Relaxed structures: Ga3NPSb

In Ga3NPSb, every Ga atom was replaced by Al or In. Each began in the structure of Ga3NPSb, and the atoms and the lattice relaxed within its symmetry.

Al3NPSb (P3m1), relaxed in PBEsol (our DFT code):
{"group": "P3m1", "cell": {"a": 3.653, "c": 9.738}, "sites": [["Al", "1a", 0, 0, 0.6264], ["Al", "1b", "1/3", "2/3", 0.9617], ["Al", "1c", "2/3", "1/3", 0.3926], ["N", "1a", 0, 0, 0.4314], ["P", "1b", "1/3", "2/3", 0.7239], ["Sb", "1c", "2/3", "1/3", 0.114]]}

Al3NPSb (P3m1), relaxed in r2SCAN (our DFT code):
{"group": "P3m1", "cell": {"a": 3.749, "c": 9.545}, "sites": [["Al", "1a", 0, 0, 0.6306], ["Al", "1b", "1/3", "2/3", 0.9692], ["Al", "1c", "2/3", "1/3", 0.3855], ["N", "1a", 0, 0, 0.4333], ["P", "1b", "1/3", "2/3", 0.7244], ["Sb", "1c", "2/3", "1/3", 0.1071]]}

Al3NPSb (P3m1), relaxed in MS1 (VASP):
{"group": "P3m1", "cell": {"a": 3.755, "c": 9.581}, "sites": [["Al", "1a", 0, 0, 0.6304], ["Al", "1b", "1/3", "2/3", 0.9679], ["Al", "1c", "2/3", "1/3", 0.3869], ["N", "1a", 0, 0, 0.4336], ["P", "1b", "1/3", "2/3", 0.7237], ["Sb", "1c", "2/3", "1/3", 0.1075]]}

Al3NPSb (P3m1), relaxed in LDA (CP2K):
{"group": "P3m1", "cell": {"a": 3.65, "c": 9.588}, "sites": [["Al", "1a", 0, 0, 0.6276], ["Al", "1b", "1/3", "2/3", 0.9639], ["Al", "1c", "2/3", "1/3", 0.3911], ["N", "1a", 0, 0, 0.4318], ["P", "1b", "1/3", "2/3", 0.7239], ["Sb", "1c", "2/3", "1/3", 0.1116]]}

In3NPSb (P3m1), relaxed in PBEsol (our DFT code):
{"group": "P3m1", "cell": {"a": 4.025, "c": 10.443}, "sites": [["In", "1a", 0, 0, 0.6356], ["In", "1b", "1/3", "2/3", 0.9671], ["In", "1c", "2/3", "1/3", 0.3844], ["N", "1a", 0, 0, 0.4284], ["P", "1b", "1/3", "2/3", 0.7282], ["Sb", "1c", "2/3", "1/3", 0.1064]]}

In3NPSb (P3m1), relaxed in r2SCAN (our DFT code):
{"group": "P3m1", "cell": {"a": 4.068, "c": 10.403}, "sites": [["In", "1a", 0, 0, 0.6371], ["In", "1b", "1/3", "2/3", 0.9695], ["In", "1c", "2/3", "1/3", 0.3821], ["N", "1a", 0, 0, 0.4287], ["P", "1b", "1/3", "2/3", 0.7282], ["Sb", "1c", "2/3", "1/3", 0.1045]]}

In3NPSb (P3m1), relaxed in MS1 (VASP):
{"group": "P3m1", "cell": {"a": 4.077, "c": 10.427}, "sites": [["In", "1a", 0, 0, 0.6372], ["In", "1b", "1/3", "2/3", 0.9704], ["In", "1c", "2/3", "1/3", 0.3816], ["N", "1a", 0, 0, 0.4281], ["P", "1b", "1/3", "2/3", 0.7285], ["Sb", "1c", "2/3", "1/3", 0.1041]]}

In3NPSb (P3m1), relaxed in LDA (CP2K):
{"group": "P3m1", "cell": {"a": 4.006, "c": 10.341}, "sites": [["In", "1a", 0, 0, 0.6362], ["In", "1b", "1/3", "2/3", 0.9685], ["In", "1c", "2/3", "1/3", 0.3833], ["N", "1a", 0, 0, 0.4277], ["P", "1b", "1/3", "2/3", 0.7284], ["Sb", "1c", "2/3", "1/3", 0.1058]]}

Al3NPSb (P3m1), held on the lattice of Ga3NPSb, relaxed in PBEsol (our DFT code):
{"group": "P3m1", "cell": {"a": 3.756, "c": 9.605}, "sites": [["Al", "1a", 0, 0, 0.6291], ["Al", "1b", "1/3", "2/3", 0.9662], ["Al", "1c", "2/3", "1/3", 0.3903], ["N", "1a", 0, 0, 0.4322], ["P", "1b", "1/3", "2/3", 0.723], ["Sb", "1c", "2/3", "1/3", 0.1093]]}

Al3NPSb (P3m1), held on the lattice of Ga3NPSb, relaxed in r2SCAN (our DFT code):
{"group": "P3m1", "cell": {"a": 3.787, "c": 9.546}, "sites": [["Al", "1a", 0, 0, 0.6313], ["Al", "1b", "1/3", "2/3", 0.97], ["Al", "1c", "2/3", "1/3", 0.385], ["N", "1a", 0, 0, 0.4339], ["P", "1b", "1/3", "2/3", 0.7241], ["Sb", "1c", "2/3", "1/3", 0.1057]]}

Al3NPSb (P3m1), held on the lattice of Ga3NPSb, relaxed in MS1 (VASP):
{"group": "P3m1", "cell": {"a": 3.801, "c": 9.574}, "sites": [["Al", "1a", 0, 0, 0.6315], ["Al", "1b", "1/3", "2/3", 0.9694], ["Al", "1c", "2/3", "1/3", 0.3857], ["N", "1a", 0, 0, 0.4344], ["P", "1b", "1/3", "2/3", 0.7236], ["Sb", "1c", "2/3", "1/3", 0.1055]]}

Al3NPSb (P3m1), held on the lattice of Ga3NPSb, relaxed in LDA (CP2K):
{"group": "P3m1", "cell": {"a": 3.742, "c": 9.498}, "sites": [["Al", "1a", 0, 0, 0.6303], ["Al", "1b", "1/3", "2/3", 0.9685], ["Al", "1c", "2/3", "1/3", 0.3878], ["N", "1a", 0, 0, 0.4329], ["P", "1b", "1/3", "2/3", 0.7236], ["Sb", "1c", "2/3", "1/3", 0.1069]]}
